Relaxed structures: MgCdSn2O6

A uniaxial stress strained MgCdSn2O6 along [100]. Positive strain is tensile. Indices refer to the conventional cell of the ordered crystal (Cm). The atoms and the rest of the lattice relaxed, so that the only stress is the imposed one.

MgCdSn2O6 (Cm), -1% uniaxial strain along [100], relaxed in PBE (VASP):
{"group": "Cm", "cell": {"a": 11.701, "b": 3.272, "c": 7.439, "beta": 106.99}, "sites": [["Cd", "2a", 0.1349, 0.5, 0.3672], ["Mg", "2a", 0.3638, 0, 0.611], ["O", "2a", 0.0318, 0.5, 0.7817], ["O", "2a", 0.1837, 0, 0.5765], ["O", "2a", 0.2066, 0, 0.1315], ["O", "2a", 0.28, 0.5, 0.8857], ["O", "2a", 0.3524, 0.5, 0.4529], ["O", "2a", 0.4539, 0, 0.1888], ["Sn", "2a", 0.1487, 0, 0.8289], ["Sn", "2a", 0.3442, 0.5, 0.1759]]}

MgCdSn2O6 (Cm), -2% uniaxial strain along [100], relaxed in PBE (VASP):
{"group": "Cm", "cell": {"a": 11.583, "b": 3.273, "c": 7.461, "beta": 106.48}, "sites": [["Cd", "2a", 0.1343, 0.5, 0.3706], ["Mg", "2a", 0.3641, 0, 0.6087], ["O", "2a", 0.0308, 0.5, 0.7825], ["O", "2a", 0.1835, 0, 0.578], ["O", "2a", 0.2062, 0, 0.1315], ["O", "2a", 0.2804, 0.5, 0.8858], ["O", "2a", 0.353, 0.5, 0.4511], ["O", "2a", 0.4549, 0, 0.1867], ["Sn", "2a", 0.1485, 0, 0.8306], ["Sn", "2a", 0.3441, 0.5, 0.1744]]}

MgCdSn2O6 (Cm), -3% uniaxial strain along [100], relaxed in PBE (VASP):
{"group": "Cm", "cell": {"a": 11.465, "b": 3.274, "c": 7.486, "beta": 105.98}, "sites": [["Cd", "2a", 0.1336, 0.5, 0.3742], ["Mg", "2a", 0.3645, 0, 0.6063], ["O", "2a", 0.0299, 0.5, 0.7832], ["O", "2a", 0.1834, 0, 0.5796], ["O", "2a", 0.2057, 0, 0.1315], ["O", "2a", 0.2808, 0.5, 0.886], ["O", "2a", 0.3537, 0.5, 0.4493], ["O", "2a", 0.4559, 0, 0.1849], ["Sn", "2a", 0.1484, 0, 0.8322], ["Sn", "2a", 0.3441, 0.5, 0.1729]]}

MgCdSn2O6 (Cm), -3% uniaxial strain along [100], other dimensions held, relaxed in PBE (VASP):
{"group": "Cm", "cell": {"a": 11.464, "b": 3.271, "c": 7.392, "beta": 107.0}, "sites": [["Cd", "2a", 0.1358, 0.5, 0.3674], ["Mg", "2a", 0.3629, 0, 0.6124], ["O", "2a", 0.0299, 0.5, 0.7872], ["O", "2a", 0.1808, 0, 0.5758], ["O", "2a", 0.2062, 0, 0.1328], ["O", "2a", 0.2809, 0.5, 0.8835], ["O", "2a", 0.3555, 0.5, 0.454], ["O", "2a", 0.4553, 0, 0.1821], ["Sn", "2a", 0.1471, 0, 0.8301], ["Sn", "2a", 0.3456, 0.5, 0.1747]]}
